Relaxed structures: Hf2AgZn2

Films of Hf2AgZn2 were cut with (100) or (101) faces. Each has the bulk's composition, and bare surfaces. Indices refer to the conventional cell of the ordered crystal (P4/mbm). The in-plane lattice was held at the bulk's, and all atoms relaxed.

Hf2AgZn2 (P4/mbm), relaxed in r2SCAN+rVV10:
{"group": "P4/mbm", "cell": {"a": 6.676, "c": 3.933}, "sites": [["Ag", "2b", 0, 0, 0.5], ["Hf", "4g", 0.1687, 0.6687, 0], ["Zn", "4h", 0.1307, 0.3693, 0.5]]}

The (100) surface of Hf2AgZn2 (P4/mbm), 10.0 Å film, relaxed in r2SCAN:
15
Lattice="6.7008 0 0 0 3.9523 0 0 0 21.8918" pbc="T T F"
Zn 2.411 1.976 6.597
Hf 4.706 0 6.778
Ag 6.672 1.976 7.62
Zn 4.153 1.976 8.496
Hf 2.194 0 8.642
Hf 5.514 0 9.841
Zn 0.891 1.976 10.071
Ag 3.35 1.976 10.946
Zn 5.81 1.976 11.821
Hf 1.187 0 12.05
Hf 4.507 0 13.25
Zn 2.548 1.976 13.396
Ag 0.029 1.976 14.272
Hf 1.995 0 15.114
Zn 4.29 1.976 15.295

The (100) surface of Hf2AgZn2 (P4/mbm), 10.0 Å film, relaxed in PBEsol:
15
Lattice="6.6517 0 0 0 3.9288 0 0 0 21.8918" pbc="T T F"
Zn 2.38 1.964 6.614
Hf 4.668 0 6.81
Ag 6.621 1.964 7.652
Zn 4.117 1.964 8.514
Hf 2.18 0 8.66
Hf 5.479 0 9.841
Zn 0.888 1.964 10.08
Ag 3.326 1.964 10.946
Zn 5.764 1.964 11.812
Hf 1.173 0 12.051
Hf 4.472 0 13.232
Zn 2.535 1.964 13.378
Ag 0.031 1.964 14.24
Hf 1.984 0 15.082
Zn 4.272 1.964 15.277

The (100) surface of Hf2AgZn2 (P4/mbm), 10.0 Å film, relaxed in r2SCAN+rVV10:
15
Lattice="6.6749 0 0 0 3.9345 0 0 0 21.8918" pbc="T T F"
Zn 2.4 1.967 6.601
Hf 4.699 0 6.78
Ag 6.648 1.967 7.636
Zn 4.133 1.967 8.499
Hf 2.181 0 8.647
Hf 5.489 0 9.844
Zn 0.886 1.967 10.076
Ag 3.337 1.967 10.946
Zn 5.789 1.967 11.816
Hf 1.186 0 12.047
Hf 4.494 0 13.245
Zn 2.542 1.967 13.392
Ag 0.027 1.967 14.255
Hf 1.976 0 15.111
Zn 4.275 1.967 15.291

The (101) surface of Hf2AgZn2 (P4/mbm), 10.2 Å film, relaxed in r2SCAN:
30
Lattice="6.7008 0 0 0 7.7796 0 0 0 22.5987" pbc="T T F"
Zn 2.616 5.752 6.552
Hf 5.303 2.324 6.744
Ag 0.047 6.513 7.193
Zn 4.282 7.523 7.33
Hf 1.038 3.872 7.822
Zn 0.85 1.156 7.911
Hf 4.568 4.824 8.278
Ag 3.31 1.808 8.828
Hf 2.244 6.747 9.202
Zn 5.795 2.581 9.316
Hf 5.588 7.631 9.796
Zn 2.512 4.044 10.079
Ag 0.007 4.652 10.629
Hf 1.15 1.775 10.901
Zn 4.246 5.538 10.995
Zn 0.896 6.864 11.603
Hf 4.501 2.848 11.698
Ag 3.358 7.75 11.97
Zn 5.862 0.578 12.52
Hf 2.237 4.771 12.803
Zn 2.445 2.042 13.283
Hf 5.595 5.655 13.397
Ag 6.66 2.814 13.77
Hf 1.218 7.578 14.321
Zn 4.2 3.466 14.688
Hf 4.388 0.75 14.777
Zn 0.931 4.879 15.269
Ag 3.397 5.889 15.406
Hf 1.952 2.299 15.855
Zn 5.966 6.65 16.047

The (101) surface of Hf2AgZn2 (P4/mbm), 10.2 Å film, relaxed in PBEsol:
30
Lattice="6.6517 0 0 0 7.7254 0 0 0 22.5987" pbc="T T F"
Zn 2.587 5.743 6.58
Hf 5.251 2.365 6.766
Ag 0.042 6.471 7.235
Zn 4.256 7.503 7.349
Hf 1.035 3.857 7.846
Zn 0.84 1.151 7.931
Hf 4.539 4.812 8.303
Ag 3.285 1.808 8.846
Hf 2.231 6.71 9.214
Zn 5.757 2.564 9.324
Hf 5.555 7.576 9.808
Zn 2.492 4.021 10.09
Ag 0.008 4.615 10.641
Hf 1.14 1.769 10.914
Zn 4.221 5.503 10.998
Zn 0.895 6.812 11.6
Hf 4.466 2.821 11.685
Ag 3.334 7.7 11.957
Zn 5.818 0.57 12.509
Hf 2.229 4.74 12.791
Zn 2.431 2.026 13.274
Hf 5.557 5.606 13.385
Ag 6.611 2.783 13.753
Hf 1.213 7.504 14.296
Zn 4.166 3.44 14.668
Hf 4.361 0.733 14.753
Zn 0.93 4.812 15.25
Ag 3.368 5.845 15.363
Hf 1.925 2.225 15.832
Zn 5.913 6.573 16.019

The (101) surface of Hf2AgZn2 (P4/mbm), 10.2 Å film, relaxed in r2SCAN+rVV10:
30
Lattice="6.6749 0 0 0 7.7482 0 0 0 22.5987" pbc="T T F"
Zn 2.603 5.742 6.562
Hf 5.278 2.316 6.752
Ag 0.042 6.487 7.213
Zn 4.26 7.5 7.346
Hf 1.045 3.856 7.829
Zn 0.847 1.149 7.926
Hf 4.548 4.805 8.288
Ag 3.3 1.8 8.849
Hf 2.232 6.72 9.214
Zn 5.78 2.571 9.318
Hf 5.566 7.599 9.804
Zn 2.501 4.029 10.084
Ag 0.008 4.634 10.63
Hf 1.148 1.771 10.91
Zn 4.23 5.516 10.993
Zn 0.892 6.836 11.606
Hf 4.485 2.833 11.689
Ag 3.345 7.718 11.969
Zn 5.839 0.575 12.515
Hf 2.229 4.753 12.795
Zn 2.442 2.033 13.28
Hf 5.57 5.632 13.384
Ag 6.637 2.804 13.749
Hf 1.211 7.547 14.311
Zn 4.184 3.455 14.673
Hf 4.382 0.748 14.77
Zn 0.923 4.852 15.253
Ag 3.379 5.865 15.385
Hf 1.941 2.288 15.847
Zn 5.941 6.61 16.037
